Relaxed structures: MgCr2O4

The amount of Mn in MgCr2O4 was varied, by putting it in place of one Cr atom in cells of 28 and 14 atoms. In each cell the atoms and the lattice relaxed.

Mn substituting for Cr in MgCr2O4 (Fd-3m), 12.5% Mn, spin-polarized, not the ground state, relaxed in r2SCAN (VASP):
28
Lattice="0.0312 2.9421 -5.1387 -4.826 2.9483 1.746 4.8144 5.9205 3.4173" pbc="T T T"
Mg -1.213 5.9 -3.396
O 0.665 2.946 -3.277
O 0.725 5.907 -3.299
Cr 1.811 7.373 -2.557
O -1.849 4.273 -2.486
Cr -0.584 2.932 -1.714
O 2.871 8.854 -1.704
O 0.716 4.256 -0.915
Cr -2.984 4.421 -0.852
O 0.676 7.522 -0.923
Cr -2.999 7.371 -0.831
O -1.836 2.935 -0.149
O -1.898 5.887 -0.11
O -1.838 8.848 -0.132
Mg 0.041 5.894 -0.013
Cr 1.821 8.857 0.004
O -4.126 4.54 0.797
O 2.922 4.312 0.933
O 2.969 7.507 0.942
Mn -3.015 5.9 1.738
Mg -1.197 8.853 1.735
O 0.771 8.861 1.713
O 0.632 5.917 1.879
O -1.92 4.597 2.645
Cr 1.805 7.386 2.574
Cr -0.619 5.921 3.444
Mg 4.808 5.92 3.412
O 0.642 7.266 4.205

Mn substituting for Cr in MgCr2O4 (Fd-3m), 12.5% Mn, spin-polarized, not the ground state, relaxed in PBEsol (VASP):
28
Lattice="0.0304 2.9328 -5.1181 -4.8102 2.941 1.7394 4.7996 5.9062 3.4068" pbc="T T T"
Mg -1.213 5.884 -3.377
O 0.668 2.938 -3.254
O 0.729 5.895 -3.274
O -1.848 4.25 -2.47
Cr 1.807 7.355 -2.545
Cr -0.583 2.924 -1.707
O 2.851 8.831 -1.695
O 0.715 4.24 -0.923
O 0.679 7.513 -0.923
Cr -2.976 4.408 -0.848
Cr -2.99 7.352 -0.827
O -1.835 2.927 -0.157
O -1.898 5.868 -0.118
O -1.837 8.825 -0.138
Mg 0.044 5.878 -0.016
Cr 1.815 8.834 0.007
O -4.108 4.531 0.784
O 2.909 4.299 0.941
O 2.956 7.498 0.946
Mn -3.005 5.885 1.733
Mg -1.193 8.832 1.733
O 0.779 8.838 1.709
O 0.635 5.903 1.883
O -1.915 4.59 2.648
Cr 1.8 7.368 2.566
Cr -0.617 5.906 3.432
Mg 4.793 5.904 3.4
O 0.644 7.238 4.186

Mn substituting for Cr in MgCr2O4 (Fd-3m), 25% Mn, spin-polarized, not the ground state, relaxed in r2SCAN (VASP):
{"group": "C2/m", "cell": {"a": 10.306, "b": 5.898, "c": 5.867, "beta": 124.43}, "sites": [["Cr", "2b", 0, 0.5, 0], ["Cr", "4e", 0.25, 0.25, 0], ["Mg", "4i", 0.121, 0, 0.3738], ["Mn", "2d", 0, 0.5, 0.5], ["O", "4i", 0.2355, 0.5, 0.217], ["O", "4i", 0.2443, 0, 0.2189], ["O", "8j", 0.0143, 0.2752, 0.7572]]}

Mn substituting for Cr in MgCr2O4 (Fd-3m), 25% Mn, spin-polarized, not the ground state, relaxed in PBEsol (VASP):
{"group": "C2/m", "cell": {"a": 10.273, "b": 5.886, "c": 5.847, "beta": 124.5}, "sites": [["Cr", "2b", 0, 0.5, 0], ["Cr", "4e", 0.25, 0.25, 0], ["Mg", "4i", 0.1204, 0, 0.3728], ["Mn", "2d", 0, 0.5, 0.5], ["O", "4i", 0.235, 0.5, 0.2148], ["O", "4i", 0.2448, 0, 0.2178], ["O", "8j", 0.0155, 0.2758, 0.7595]]}
